Relaxed structures: SnWO5

In SnWO5, one Sn atom in 6 (site 2 of 3) was replaced by In or Hf. All runs used one cell of 42 atoms, in which the atoms and the lattice relaxed.

In substituting for Sn (site 2 of 3) in SnWO5 (Cm), 1 in 6, spin-polarized, relaxed in r2SCAN:
42
Lattice="0 -7.1572 0 6.2386 3.5786 -0.1335 -1.4736 3.5786 12.0756" pbc="T T T"
O 4.408 -1.69 0
O 4.408 1.69 0
O 5.432 -3.579 0.309
O 0.501 -5.05 1.693
O 3.048 -3.579 1.679
O 0.501 -2.107 1.693
O 2.984 0 1.718
Sn 1.458 -3.579 2.872
In 1.745 0 3.228
O 2.157 -2.014 3.993
O -0.287 0 3.971
O 2.157 2.014 3.993
O -0.096 -3.579 4.141
O 4.344 -1.327 5.525
O 2.186 0 5.489
O 4.344 1.327 5.525
O 3.564 3.579 5.718
W -0.576 -3.579 5.913
W 2.465 -1.881 5.935
W 2.465 1.881 5.935
O 0.463 -1.658 6.119
Sn -0.663 0 6.078
O 0.463 1.658 6.119
O 1.484 -3.579 6.331
O -0.847 -3.579 7.748
O 2.848 -1.459 7.654
O 2.848 1.459 7.654
O 5.254 3.579 7.891
Sn 3.834 0 8.844
Sn 4.016 3.579 9.35
O 4.561 1.604 9.93
O 2.149 3.579 9.877
O 4.561 5.554 9.93
O 2.335 0 10.148
O 4.617 3.579 11.417
O 0.541 -1.318 11.665
O 0.541 1.318 11.665
O -0.266 3.579 11.688
W 1.896 0 11.93
Sn 1.798 3.579 11.857
W -1.318 -1.901 12.043
W -1.318 1.901 12.043

Hf substituting for Sn (site 2 of 3) in SnWO5 (Cm), 1 in 6, relaxed in r2SCAN:
42
Lattice="0 -7.1332 0 6.2582 3.5666 -0.0952 -1.405 3.5666 12.0179" pbc="T T T"
O 4.429 -1.69 0.078
O 4.429 1.69 0.078
O 5.514 -3.567 0.327
O 0.501 -5.027 1.697
O 3.066 -3.567 1.719
O 0.501 -2.106 1.697
O 2.676 0 1.695
Sn 1.47 -3.567 2.881
Hf 1.689 0 3.362
O -0.182 0 3.92
O 2.194 -1.96 3.974
O 2.194 1.96 3.974
O -0.036 -3.567 4.16
O 2.311 0 5.416
O 4.42 -1.348 5.548
O 4.42 1.348 5.548
O 3.519 3.567 5.665
Sn 5.569 3.567 5.758
W -0.595 -3.567 5.909
W 2.448 -1.89 5.967
W 2.448 1.89 5.967
O 0.545 -1.604 6.149
O 0.545 1.604 6.149
O 1.477 -3.567 6.376
O 2.909 -1.442 7.647
O 2.909 1.442 7.647
O -0.778 -3.567 7.746
O 5.236 3.567 7.745
Sn 3.914 0 8.846
Sn 4.106 3.567 9.283
O 4.634 1.617 9.906
O 2.25 3.567 9.85
O 4.634 5.517 9.906
O 2.406 0 10.134
O 4.723 3.567 11.395
O -0.174 3.567 11.512
O 0.645 -1.317 11.644
O 0.645 1.317 11.644
Sn 1.883 3.567 11.822
W 2.081 0 11.938
W -1.173 -1.879 11.973
W -1.173 1.879 11.973

Hf substituting for Sn (site 2 of 3) in SnWO5 (Cm), 1 in 6, relaxed in PBEsol:
42
Lattice="0 -7.1327 0 6.2465 3.5664 -0.0939 -1.3997 3.5664 12.0377" pbc="T T T"
O 4.411 -1.695 0.078
O 4.411 1.695 0.078
O 5.486 -3.566 0.323
O 0.492 -5.03 1.702
O 3.072 -3.566 1.725
O 0.492 -2.103 1.702
O 2.667 0 1.702
Sn 1.47 -3.566 2.879
Hf 1.693 0 3.373
O -0.177 0 3.914
O 2.201 -1.953 3.982
O 2.201 1.953 3.982
O -0.033 -3.566 4.167
O 2.284 0 5.44
O 4.406 -1.337 5.568
O 4.406 1.337 5.568
O 3.538 3.566 5.666
W -0.559 -3.566 5.929
Sn -0.658 0 5.864
W 2.474 -1.889 5.968
W 2.474 1.889 5.968
O 0.539 -1.636 6.152
O 0.539 1.636 6.152
O 1.505 -3.566 6.386
O 2.9 -1.445 7.665
O 2.9 1.445 7.665
O -0.759 -3.566 7.766
O 5.261 3.566 7.77
Sn 3.911 0 8.86
Sn 4.087 3.566 9.286
O 4.633 1.621 9.927
O 2.224 3.566 9.853
O 4.633 5.512 9.927
O 2.4 0 10.147
O 4.697 3.566 11.424
O -0.184 3.566 11.538
O 0.636 -1.312 11.667
O 0.636 1.312 11.667
Sn 1.878 3.566 11.84
W -1.187 -1.878 11.992
W 2.058 0 11.951
W -1.187 1.878 11.992
